Relaxed structures: GeSiCSn

In GeSiCSn, every Ge atom was replaced by V, Pt or Pb. Each began in the structure of GeSiCSn, and the atoms and the lattice relaxed within its symmetry.

GeSiCSn (R3m), unstable to distortion according to a learned potential, relaxed in rev-vdW-DF2 (VASP):
{"group": "R3m", "cell": {"a": 3.341, "c": 45.566}, "sites": [["C", "3a", 0, 0, 0.0795], ["C", "3a", 0, 0, 0.5453], ["Ge", "3a", 0, 0, 0.2936], ["Ge", "3a", 0, 0, 0.8098], ["Si", "3a", 0, 0, 0.5059], ["Si", "3a", 0, 0, 0.7556], ["Sn", "3a", 0, 0, 0.0268], ["Sn", "3a", 0, 0, 0.2335]]}

VSiCSn (R3m), spin-polarized, unstable to distortion according to a learned potential, relaxed in rev-vdW-DF2 (VASP):
{"group": "R3m", "cell": {"a": 3.182, "c": 44.658}, "sites": [["C", "3a", 0, 0, 0.068], ["C", "3a", 0, 0, 0.5515], ["Si", "3a", 0, 0, 0.5113], ["Si", "3a", 0, 0, 0.7482], ["Sn", "3a", 0, 0, 0.0179], ["Sn", "3a", 0, 0, 0.243], ["V", "3a", 0, 0, 0.3042], ["V", "3a", 0, 0, 0.8061]]}

PbSiCSn (R3m), unstable to distortion according to a learned potential, relaxed in rev-vdW-DF2 (VASP):
{"group": "R3m", "cell": {"a": 3.308, "c": 53.141}, "sites": [["C", "3a", 0, 0, 0.4455], ["C", "3a", 0, 0, 0.9309], ["Pb", "3a", 0, 0, 0.2011], ["Pb", "3a", 0, 0, 0.7029], ["Si", "3a", 0, 0, 0.2551], ["Si", "3a", 0, 0, 0.4794], ["Sn", "3a", 0, 0, 0.7605], ["Sn", "3a", 0, 0, 0.9746]]}

PbSiCSn (R3m), held on the lattice of GeSiCSn, relaxed in rev-vdW-DF2 (VASP):
{"group": "R3m", "cell": {"a": 3.341, "c": 45.566}, "sites": [["C", "3a", 0, 0, 0.4483], ["C", "3a", 0, 0, 0.9245], ["Pb", "3a", 0, 0, 0.1958], ["Pb", "3a", 0, 0, 0.7003], ["Si", "3a", 0, 0, 0.2557], ["Si", "3a", 0, 0, 0.4868], ["Sn", "3a", 0, 0, 0.762], ["Sn", "3a", 0, 0, 0.9767]]}
